Relaxed structures: CrMoF6

One point defect at a time was put into CrMoF6: Mo-on-Cr antisite; Mo vacancy. The perfect cell has 32 atoms. Its lattice was held, and the atoms relaxed.

CrMoF6 (R-3), spin-polarized, relaxed in r2SCAN:
{"group": "R-3", "cell": {"a": 5.032, "c": 13.816}, "sites": [["Cr", "3a", 0, 0, 0], ["F", "18f", 0.0137, 0.3665, 0.7472], ["Mo", "3b", 0, 0, 0.5]]}

CrMoF6 (R-3), spin-polarized, relaxed in r2SCAN+rVV10:
{"group": "R-3", "cell": {"a": 4.941, "c": 13.831}, "sites": [["Cr", "3a", 0, 0, 0], ["F", "18f", 0.0085, 0.6894, 0.0805], ["Mo", "3b", 0, 0, 0.5]]}

A neutral Mo-on-Cr antisite in CrMoF6 (R-3), 32-atom cell, spin-polarized, relaxed in r2SCAN:
{"group": "R-3", "cell": {"a": 10.064, "c": 13.816}, "sites": [["Cr", "9e", 0, 0.5, 0], ["F", "18f", 0.0031, 0.8366, 0.0859], ["F", "18f", 0.0035, 0.6809, 0.2554], ["F", "18f", 0.0069, 0.1825, 0.2528], ["F", "18f", 0.0182, 0.8436, 0.4148], ["Mo", "3a", 0, 0, 0], ["Mo", "3b", 0, 0, 0.5], ["Mo", "9d", 0, 0.5, 0.5]]}

A neutral Mo-on-Cr antisite in CrMoF6 (R-3), 32-atom cell, spin-polarized, relaxed in PBEsol:
{"group": "R-3", "cell": {"a": 10.137, "c": 13.721}, "sites": [["Cr", "9e", 0, 0.5, 0], ["F", "18f", 0.0013, 0.1639, 0.9143], ["F", "18f", 0.0016, 0.6825, 0.2547], ["F", "18f", 0.0055, 0.1845, 0.2514], ["F", "18f", 0.0199, 0.8472, 0.4157], ["Mo", "3a", 0, 0, 0], ["Mo", "3b", 0, 0, 0.5], ["Mo", "9d", 0, 0.5, 0.5]]}

A neutral Mo-on-Cr antisite in CrMoF6 (R-3), 32-atom cell, spin-polarized, relaxed in r2SCAN+rVV10:
{"group": "R-3", "cell": {"a": 9.883, "c": 13.831}, "sites": [["Cr", "9e", 0, 0.5, 0], ["F", "18f", 0.0039, 0.328, 0.2553], ["F", "18f", 0.0067, 0.8296, 0.2532], ["F", "18f", 0.0082, 0.1712, 0.0861], ["F", "18f", 0.013, 0.1749, 0.4148], ["Mo", "3a", 0, 0, 0], ["Mo", "3b", 0, 0, 0.5], ["Mo", "9d", 0, 0.5, 0.5]]}

A neutral Mo vacancy in CrMoF6 (R-3), 32-atom cell, spin-polarized, relaxed in r2SCAN:
{"group": "R-3", "cell": {"a": 10.064, "c": 13.816}, "sites": [["Cr", "3a", 0, 0, 0], ["Cr", "9e", 0, 0.5, 0], ["F", "18f", 0.001, 0.1826, 0.2498], ["F", "18f", 0.0026, 0.6866, 0.2486], ["F", "18f", 0.0151, 0.1618, 0.92], ["F", "18f", 0.0179, 0.8285, 0.4053], ["Mo", "9d", 0, 0.5, 0.5]]}

A neutral Mo vacancy in CrMoF6 (R-3), 32-atom cell, spin-polarized, relaxed in PBEsol:
{"group": "R-3", "cell": {"a": 10.137, "c": 13.721}, "sites": [["Cr", "3a", 0, 0, 0], ["Cr", "9e", 0, 0.5, 0], ["F", "18f", 0.0016, 0.1855, 0.2505], ["F", "18f", 0.0024, 0.6886, 0.2498], ["F", "18f", 0.0183, 0.1635, 0.9194], ["F", "18f", 0.0257, 0.8365, 0.4066], ["Mo", "9d", 0, 0.5, 0.5]]}

A neutral Mo vacancy in CrMoF6 (R-3), 32-atom cell, spin-polarized, relaxed in r2SCAN+rVV10:
{"group": "R-3", "cell": {"a": 9.883, "c": 13.831}, "sites": [["Cr", "3a", 0, 0, 0], ["Cr", "9e", 0, 0.5, 0], ["F", "18f", 0.0017, 0.8242, 0.2494], ["F", "18f", 0.0017, 0.3206, 0.2494], ["F", "18f", 0.0097, 0.8481, 0.9199], ["F", "18f", 0.0131, 0.1893, 0.4058], ["Mo", "9d", 0, 0.5, 0.5]]}
